Crystal record: Fe2Pd3Au (P4/mmm)

The starting structure is a calculated one from the Alexandria database (agm005662712).

Method
We optimised the atoms and lattice with plane-wave r2SCAN in our DFT code, keeping the symmetry. We then ran the hybrid HSE06 (our DFT code) on the result. For comparison we relaxed it with PBEsol (our DFT code) and the machine-learned potential PET-OMat-S.

Computing times, on virtual CPUs of a shared AMD EPYC server
Method | k-points | One run
r2SCAN (our DFT code) | 15×15×4 | 2.6 min on 1 CPU
r2SCAN (VASP) | 15×15×4 | not given
PBEsol (our DFT code) | 15×15×4 | 74 s on 1 CPU
TASK (VASP) | 15×15×4 | not given
r2SCAN (our DFT code, second run) | 15×15×4 | 79 s on 1 CPU
HSE06 (our DFT code) | 14×14×4 | 65 s on 16 CPUs
PET-OMat-S | n/a | under 1 s on 1 CPU
PBEsol+DMFT (w2dynamics) | 12×12×4 | not given
One run is the wall time to compute the 6-atom cell from scratch, at fixed geometry with those k-points, plus any analysis of its bands, orbitals and charges, which differs between methods. DMFT's k-points and times are for primitive cells, which can have fewer atoms, and one run covers its bands and all the iterations of its loop.

r2SCAN tends to overstate a metal's moments. HSE06 tends to make a metal's bands too wide and its moments too large, so a GGA is often nearer to measurement. The density of states is a broadened average over interpolated bands, and can be 20% or more from the value at the Fermi level itself. Bulk Fe2Pd3Au was computed with parallel spins. At its relaxed geometry under PBEsol, the lower of two antiparallel starts ends within 15 meV per magnetic atom, so the true order is left open.

Structure
data_Fe2Pd3Au
_symmetry_space_group_name_H-M 'P4/mmm'
_symmetry_Int_Tables_number 123
_cell_length_a 2.757
_cell_length_b 2.757
_cell_length_c 11.495
_cell_angle_alpha 90
_cell_angle_beta 90
_cell_angle_gamma 90
loop_
_atom_site_label
_atom_site_fract_x
_atom_site_fract_y
_atom_site_fract_z
Fe1 0 0 0.1594
Pd1 0.5 0.5 0
Pd2 0.5 0.5 0.3134
Au1 0 0 0.5

Properties
Property | r2SCAN | HSE06 | PBEsol | PET-OMat-S
Formation energy (eV/atom) | −0.136 | n/a | −0.062 | −0.089
Spin moment per atom (μB) | 1.22 | 1.27 | 1.14 | n/a
Volume per atom (Å³) | 14.56 | n/a | 14.07 | 14.77
Bulk modulus (GPa) | n/a | n/a | 191 | 149
Density of states at E_F (states/eV per atom) | 0.68 | 0.36 | 0.68 | n/a
Shear modulus (GPa) | n/a | n/a | 68 | 53

It has no band gap in r2SCAN, and the states at the Fermi level are mainly Fe d and Pd d. It has none in HSE06 either. Dynamical mean-field theory (PBEsol+DMFT in w2dynamics; U = 6.6 eV and J = 0.82 eV on Fe d; U = 5.1 eV and J = 0.7 eV on Pd d) describes the paramagnet at 600 K. Such results depend on U and J. The paramagnet is a metal whose carriers scatter strongly off the large moments of Fe, so no mass enhancement is given. It has unscreened d moments of up to 2.9 μB.

Stability
At 0 K, PBEsol finds no imaginary vibration at the zone centre.